Relaxed structures: ZnGeP2

One point defect at a time was put into ZnGeP2: Ge-on-P antisite; Zn vacancy. The perfect cell has 32 atoms. Its lattice was held, and the atoms relaxed.

A neutral Ge-on-P antisite in ZnGeP2 (I-42d), 32-atom cell, spin-polarized, relaxed in PBE (GPAW):
32
Lattice="5.5043 -5.5043 0 -5.5043 -5.5043 0 -5.5043 0 -10.8548" pbc="T T T"
Zn -5.502 -10.969 -10.83
Ge -8.24 -8.244 -10.849
P -4.086 -9.592 -9.512
P -6.859 -6.858 -9.528
P -1.383 -6.868 -9.498
P -4.087 -4.16 -9.529
Ge -8.262 -5.516 -8.185
Zn -5.558 -2.855 -8.229
Zn -5.499 -8.244 -8.149
Ge -2.742 -5.505 -8.125
P -4.128 -6.86 -6.784
P -6.901 -4.142 -6.784
P -1.355 -4.142 -6.784
Ge -4.128 -1.477 -6.784
Zn -2.757 -8.244 -5.419
Ge -5.515 -5.505 -5.444
Ge 0.006 -5.516 -5.384
Zn -2.698 -2.855 -5.34
P 1.334 -4.088 -4.057
P -1.369 -1.364 -4.07
P -1.398 -6.858 -4.041
P -4.169 -4.16 -4.04
Ge -0.016 -8.244 -2.72
Zn -2.77 -5.51 -2.66
Zn 2.75 -5.465 -2.738
Ge 0.002 -2.717 -2.69
P -1.376 -9.607 -1.357
P 1.39 -6.882 -1.408
P -1.376 -4.088 -1.357
P -4.142 -6.882 -1.305
Zn 0.018 -5.51 -0.053
Ge 2.75 -8.221 -0.024

A neutral Zn vacancy in ZnGeP2 (I-42d), 32-atom cell, relaxed in PBE (GPAW):
{"group": "I-4", "cell": {"a": 7.784, "c": 21.71}, "sites": [["Ge", "4e", 0, 0, 0.2495], ["Ge", "4f", 0, 0.5, 0.0011], ["Ge", "8g", 0.2435, 0.7491, 0.8727], ["P", "8g", 0.0001, 0.2488, 0.0641], ["P", "8g", 0.0015, 0.7385, 0.8065], ["P", "8g", 0.0018, 0.752, 0.3127], ["P", "8g", 0.0024, 0.2522, 0.5627], ["Zn", "2a", 0, 0, 0], ["Zn", "2b", 0, 0, 0.5], ["Zn", "2c", 0, 0.5, 0.25], ["Zn", "8g", 0.2441, 0.2535, 0.8726]]}
